Relaxed structures: EuMnO2

Films of EuMnO2 with (11-20) faces were cut to different thicknesses. Each has the bulk's composition, and bare surfaces. Indices refer to the conventional cell of the ordered crystal (R-3m). The in-plane lattice was held at the bulk's, and all atoms relaxed.

The (11-20) surface of EuMnO2 (R-3m), 3.4 Å film, spin-polarized, not the ground state, relaxed in PBE (VASP):
8
Lattice="5.7062 -0.0005 0 -2.0513 5.5602 0 0 0 14.7107" pbc="T T F"
Eu 2.853 0 6.35
O 0.827 1.478 6.802
O 2.828 4.082 6.802
Mn -1.026 2.78 6.877
Mn 0 0 7.834
O 3.854 1.302 7.909
O -0.199 4.258 7.909
Eu 1.827 2.78 8.361
